Relaxed structures: BiSbSe3

One point defect at a time was put into a sheet of BiSbSe3: Sb vacancy; Se vacancy (next to 3 Bi and 3 Sb); Bi vacancy. The perfect cell has 35 atoms. Its lattice was held, and the atoms relaxed.

A sheet of BiSbSe3, relaxed in r2SCAN (VASP):
35
Lattice="2.0478 10.6409 0 -10.2392 -3.547 0 0 0 19.9672" pbc="T T F"
Se -6.144 -1.182 6.516
Se -8.191 2.365 6.516
Se -4.096 2.365 6.516
Se 0 2.365 6.516
Se -6.144 5.912 6.516
Se -2.048 5.912 6.516
Se 0 9.459 6.516
Bi -8.191 -2.365 8.101
Bi -6.144 1.182 8.101
Bi -2.048 1.182 8.101
Bi -8.191 4.729 8.101
Bi -4.096 4.729 8.101
Bi 0 4.729 8.101
Bi -2.048 8.276 8.101
Se -8.191 0 10.077
Se -4.096 0 10.077
Se 0 0 10.077
Se -6.144 3.547 10.077
Se -2.048 3.547 10.077
Se -4.096 7.094 10.077
Se 0 7.094 10.077
Sb -6.144 -1.182 11.943
Sb -8.191 2.365 11.943
Sb -4.096 2.365 11.943
Sb 0 2.365 11.943
Sb -6.144 5.912 11.943
Sb -2.048 5.912 11.943
Sb 0 9.459 11.943
Se -8.191 -2.365 13.448
Se -6.144 1.182 13.448
Se -2.048 1.182 13.448
Se -8.191 4.729 13.448
Se -4.096 4.729 13.448
Se 0 4.729 13.448
Se -2.048 8.276 13.448

A sheet of BiSbSe3, relaxed in LDA (CP2K):
35
Lattice="2.0148 10.4691 0 -10.0739 -3.4897 0 0 0 19.9672" pbc="T T F"
Se -6.044 -1.163 6.537
Se -8.059 2.326 6.537
Se -4.03 2.326 6.537
Se 0 2.326 6.537
Se -6.044 5.816 6.537
Se -2.015 5.816 6.537
Se 0 9.306 6.537
Bi -8.059 -2.326 8.136
Bi -6.044 1.163 8.136
Bi -2.015 1.163 8.136
Bi -8.059 4.653 8.136
Bi -4.03 4.653 8.136
Bi 0 4.653 8.136
Bi -2.015 8.143 8.136
Se -8.059 0 10.075
Se -4.03 0 10.075
Se 0 0 10.075
Se -6.044 3.49 10.075
Se -2.015 3.49 10.075
Se -4.03 6.979 10.075
Se 0 6.979 10.075
Sb -6.044 -1.163 11.908
Sb -8.059 2.326 11.908
Sb -4.03 2.326 11.908
Sb 0 2.326 11.908
Sb -6.044 5.816 11.908
Sb -2.015 5.816 11.908
Sb 0 9.306 11.908
Se -8.059 -2.326 13.43
Se -6.044 1.163 13.43
Se -2.015 1.163 13.43
Se -8.059 4.653 13.43
Se -4.03 4.653 13.43
Se 0 4.653 13.43
Se -2.015 8.143 13.43

A neutral Sb vacancy in a sheet of BiSbSe3, 35-atom cell, relaxed in r2SCAN (VASP):
34
Lattice="2.0478 10.6409 0 -10.2392 -3.547 0 0 0 19.9672" pbc="T T F"
Se 0 2.365 6.418
Se -6.151 -1.233 6.519
Se -2 5.93 6.519
Se -0.04 9.49 6.519
Se -8.168 2.358 6.551
Se -4.101 2.388 6.551
Se -6.161 5.895 6.551
Bi -8.205 -2.396 8.011
Bi -2.068 1.21 8.011
Bi 0.034 4.733 8.011
Bi -2.048 8.276 8.086
Bi -6.195 1.166 8.223
Bi -4.056 4.693 8.223
Bi -8.18 4.782 8.223
Se -4.026 0.042 10.048
Se -6.144 3.547 9.975
Se 0.002 7.012 10.048
Se -4.167 7.133 10.048
Se -8.166 0.044 10.17
Se -2.099 3.547 10.17
Se -8.166 7.05 10.17
Sb -8.269 2.215 11.906
Sb -3.927 2.372 11.906
Sb -6.234 6.054 11.906
Sb -6.202 -1.245 11.99
Sb -1.964 5.892 11.99
Sb -0.025 9.541 11.99
Se -8.061 -2.45 13.394
Se -6.324 1.059 13.429
Se -2.187 1.112 13.394
Se -3.898 4.634 13.429
Se -8.208 4.948 13.429
Se 0.009 4.885 13.394
Se -2.048 8.276 13.452

A neutral Sb vacancy in a sheet of BiSbSe3, 35-atom cell, relaxed in PBEsol (VASP):
34
Lattice="2.0272 10.5335 0 -10.1359 -3.5112 0 0 0 19.9672" pbc="T T F"
Se -6.096 -1.187 6.527
Se 0 2.341 6.479
Se -2.005 5.847 6.527
Se -0.007 9.384 6.527
Se -8.088 2.343 6.578
Se -4.067 2.358 6.578
Se -6.09 5.833 6.578
Bi -8.129 -2.352 8.096
Bi -2.027 1.193 8.096
Bi 0.02 4.67 8.096
Bi -2.027 8.193 8.074
Bi -6.153 1.147 8.226
Bi -3.999 4.632 8.226
Bi -8.093 4.755 8.226
Se -6.082 3.511 10.022
Se -10.122 -3.504 10.135
Se -8.122 0.008 10.135
Se -3.998 0.001 10.065
Se -2.028 3.496 10.135
Se -0.027 6.973 10.065
Se -4.083 7.071 10.065
Sb -6.142 -1.226 11.936
Sb -8.182 2.294 11.891
Sb -3.977 2.301 11.891
Sb -1.949 5.828 11.936
Sb -6.086 5.938 11.891
Sb -0.018 9.443 11.936
Se -7.965 -2.447 13.389
Se -6.197 1.136 13.387
Se -2.191 1.099 13.389
Se -3.966 4.599 13.387
Se -8.081 4.799 13.387
Se 0.02 4.859 13.389
Se -2.027 8.193 13.394

A neutral Sb vacancy in a sheet of BiSbSe3, 35-atom cell, relaxed in LDA (CP2K):
34
Lattice="2.0148 10.4691 0 -10.0739 -3.4897 0 0 0 19.9672" pbc="T T F"
Se -6.054 -1.163 6.543
Se 0 2.326 6.49
Se -2.01 5.808 6.543
Se 0.004 9.314 6.543
Se -8.032 2.339 6.6
Se -4.055 2.344 6.6
Se -6.047 5.786 6.6
Bi -8.071 -2.338 8.098
Bi -2.019 1.18 8.098
Bi 0.016 4.648 8.098
Bi -2.015 8.143 8.087
Bi -6.124 1.141 8.256
Bi -3.971 4.595 8.256
Bi -8.038 4.733 8.256
Se -6.044 3.49 10.031
Se -10.063 -3.458 10.121
Se -8.092 -0.007 10.121
Se -3.979 -0.004 10.058
Se -1.992 3.464 10.121
Se -0.029 6.937 10.058
Se -4.051 7.026 10.058
Sb -6.11 -1.214 11.921
Sb -8.137 2.273 11.886
Sb -3.945 2.286 11.886
Sb -1.938 5.785 11.921
Sb -6.052 5.91 11.886
Sb -0.011 9.388 11.921
Se -7.941 -2.411 13.365
Se -6.151 1.136 13.377
Se -2.147 1.104 13.365
Se -3.952 4.574 13.377
Se -8.03 4.759 13.377
Se 0.015 4.798 13.365
Se -2.015 8.143 13.371

A neutral Se vacancy (next to 3 Bi and 3 Sb) in a sheet of BiSbSe3, 35-atom cell, relaxed in r2SCAN (VASP):
34
Lattice="2.0478 10.6409 0 -10.2392 -3.547 0 0 0 19.9672" pbc="T T F"
Se -0.023 2.387 6.399
Se -6.112 5.921 6.399
Se -0.008 9.427 6.399
Se -2.048 5.912 6.508
Se -6.293 -1.184 6.554
Se -4.019 2.236 6.554
Se -8.118 2.495 6.554
Bi -8.222 -2.426 7.935
Bi -1.98 1.187 7.935
Bi -8.229 4.786 7.935
Bi -4.028 4.72 8.146
Bi -0.026 4.793 8.146
Bi -2.09 8.222 8.146
Bi -6.144 1.182 8.311
Se -2.038 3.529 9.949
Se -4.116 7.094 9.949
Se 0.01 7.111 9.949
Se -4.126 -0.058 10.096
Se -8.227 0.055 10.096
Se -6.078 3.55 10.096
Sb -5.942 -1.173 11.857
Sb -8.284 2.186 11.857
Sb -4.204 2.534 11.857
Sb -2.048 5.912 11.911
Sb -0.022 1.961 12.159
Sb -6.482 6.132 12.159
Sb 0.36 9.641 12.159
Se -6.144 1.182 13.35
Se -4.047 4.722 13.379
Se -0.018 4.775 13.379
Se -2.078 8.238 13.379
Se -8.266 -2.379 13.674
Se -1.998 1.125 13.674
Se -8.167 4.802 13.674

A neutral Se vacancy (next to 3 Bi and 3 Sb) in a sheet of BiSbSe3, 35-atom cell, relaxed in PBEsol (VASP):
34
Lattice="2.0272 10.5335 0 -10.1359 -3.5112 0 0 0 19.9672" pbc="T T F"
Se -0.001 2.33 6.533
Se -6.091 5.859 6.533
Se -2.027 5.852 6.543
Se 0.01 9.367 6.533
Se -6.142 -1.195 6.609
Se -4.003 2.301 6.609
Se -8.1 2.405 6.609
Bi -8.182 -2.385 8.155
Bi -1.952 1.129 8.155
Bi -6.082 1.17 8.188
Bi -4.045 4.679 8.15
Bi -0.002 4.692 8.15
Bi -8.111 4.767 8.155
Bi -2.035 8.186 8.15
Se -8.113 0 10.094
Se -4.052 -0.004 10.094
Se -6.079 3.515 10.094
Se -2.04 3.502 10.071
Se -4.055 7.038 10.071
Se 0.014 7.015 10.071
Sb -6.049 -1.159 11.898
Sb -0.002 2.21 11.886
Sb -8.116 2.307 11.898
Sb -4.08 2.364 11.898
Sb -6.194 5.92 11.886
Sb -2.027 5.852 11.857
Sb 0.115 9.426 11.886
Se -0.013 4.582 13.338
Se -4.135 4.743 13.338
Se -1.934 8.232 13.338
Se -8.133 -2.349 13.437
Se -6.082 1.17 13.423
Se -2.008 1.153 13.437
Se -8.104 4.707 13.437

A neutral Se vacancy (next to 3 Bi and 3 Sb) in a sheet of BiSbSe3, 35-atom cell, relaxed in LDA (CP2K):
34
Lattice="2.0148 10.4691 0 -10.0739 -3.4897 0 0 0 19.9672" pbc="T T F"
Se -0.01 2.351 6.51
Se -6.018 5.812 6.51
Se -0.016 9.285 6.51
Se -6.151 -1.177 6.621
Se -3.964 2.241 6.621
Se -8.018 2.426 6.621
Se -2.015 5.816 6.565
Bi -8.094 -2.352 8.105
Bi -1.975 1.146 8.105
Bi -8.064 4.696 8.105
Bi -4.009 4.656 8.184
Bi -0.013 4.67 8.184
Bi -2.023 8.123 8.184
Bi -6.044 1.163 8.291
Se -2.007 3.458 10.038
Se -4.06 6.989 10.038
Se 0.024 7.002 10.038
Se -8.081 -0.007 10.083
Se -4.013 -0.015 10.083
Se -6.04 3.512 10.083
Sb -5.978 -1.168 11.891
Sb -0.005 2.094 11.894
Sb -8.096 2.271 11.891
Sb -4.059 2.386 11.891
Sb -2.015 5.816 11.886
Sb -6.243 5.937 11.894
Sb 0.204 9.417 11.894
Se -0.012 4.636 13.345
Se -4.039 4.672 13.345
Se -1.994 8.141 13.345
Se -6.044 1.163 13.406
Se -8.087 -2.341 13.456
Se -1.988 1.146 13.456
Se -8.058 4.685 13.456

A neutral Bi vacancy in a sheet of BiSbSe3, 35-atom cell, relaxed in r2SCAN (VASP):
34
Lattice="2.0478 10.6409 0 -10.2392 -3.547 0 0 0 19.9672" pbc="T T F"
Se -8.203 2.281 6.431
Se -2.115 5.963 6.431
Se 0.078 9.491 6.431
Se -6.106 -1.189 6.543
Se -4.096 2.365 6.529
Se -0.013 2.4 6.543
Se -6.168 5.882 6.543
Bi -8.128 4.73 7.938
Bi -0.031 4.674 7.938
Bi -2.08 8.331 7.938
Bi -6.145 1.075 8.008
Bi -1.954 1.235 8.008
Bi -4.188 4.784 8.008
Se -4.153 -0.014 10.152
Se -8.244 0.115 10.184
Se -2.007 3.504 10.152
Se -6.127 3.604 10.152
Se -3.969 7.082 10.184
Se 1.974 10.538 10.184
Se 0 7.094 10.369
Sb -8.222 2.233 11.91
Sb -4.096 2.365 11.915
Sb -2.147 6.004 11.91
Sb 0.129 9.498 11.91
Sb -6.109 -1.187 11.952
Sb -0.013 2.397 11.952
Sb -6.165 5.884 11.952
Se -8.191 -2.365 13.462
Se -5.989 1.076 13.474
Se -2.033 1.37 13.474
Se -4.265 4.648 13.474
Se 0.131 4.606 13.483
Se -8.15 4.904 13.483
Se -2.22 8.225 13.483

A neutral Bi vacancy in a sheet of BiSbSe3, 35-atom cell, relaxed in PBEsol (VASP):
34
Lattice="2.0272 10.5335 0 -10.1359 -3.5112 0 0 0 19.9672" pbc="T T F"
Se -8.123 2.289 6.504
Se -2.065 5.89 6.504
Se 0.052 9.377 6.504
Se -6.08 -1.195 6.567
Se -4.054 2.341 6.565
Se 0.021 2.354 6.567
Se -6.104 5.863 6.567
Bi -6.096 1.06 8.043
Bi -1.924 1.213 8.043
Bi -0.016 4.601 8.031
Bi -8.031 4.708 8.031
Bi -4.142 4.749 8.043
Bi -2.089 8.246 8.031
Se -4.055 0.006 10.147
Se -6.076 3.508 10.147
Se -2.032 3.507 10.147
Se -8.132 0 10.166
Se -8.098 7.002 10.166
Se -4.042 7.042 10.166
Se 0 7.022 10.208
Sb -6.06 -1.168 11.915
Sb -8.133 2.26 11.864
Sb -4.054 2.341 11.921
Sb -0.013 2.358 11.915
Sb -6.09 5.832 11.915
Sb -2.084 5.913 11.864
Sb 0.082 9.382 11.864
Se -8.109 -2.341 13.437
Se -8.108 4.706 13.434
Se 0.021 4.668 13.434
Se -2.049 8.181 13.434
Se -6.054 1.168 13.453
Se -2.039 1.195 13.453
Se -4.07 4.659 13.453

A neutral Bi vacancy in a sheet of BiSbSe3, 35-atom cell, relaxed in LDA (CP2K):
34
Lattice="2.0148 10.4691 0 -10.0739 -3.4897 0 0 0 19.9672" pbc="T T F"
Se -8.073 2.281 6.528
Se -2.047 5.851 6.528
Se 0.046 9.317 6.528
Se -6.073 -1.201 6.611
Se -4.03 2.326 6.578
Se 0.047 2.32 6.611
Se -6.063 5.86 6.611
Bi -6.059 1.058 8.063
Bi -1.916 1.203 8.063
Bi -0.005 4.566 8.056
Bi -7.982 4.692 8.056
Bi -4.113 4.718 8.063
Bi -2.087 8.19 8.056
Se -4.022 0.011 10.137
Se -6.039 3.477 10.137
Se -2.028 3.491 10.137
Se -8.075 -0.02 10.155
Se -8.034 6.976 10.155
Se -4.039 7.003 10.155
Se 0 6.979 10.168
Sb -8.088 2.244 11.832
Sb -2.072 5.882 11.832
Sb 0.086 9.322 11.832
Sb -6.024 -1.161 11.912
Sb -4.03 2.326 11.908
Sb -0.012 2.343 11.912
Sb -6.053 5.798 11.912
Se -8.059 -2.326 13.435
Se -6.048 1.181 13.434
Se -2.029 1.151 13.434
Se -4.012 4.647 13.434
Se -8.071 4.658 13.411
Se 0.01 4.661 13.411
Se -2.013 8.13 13.411
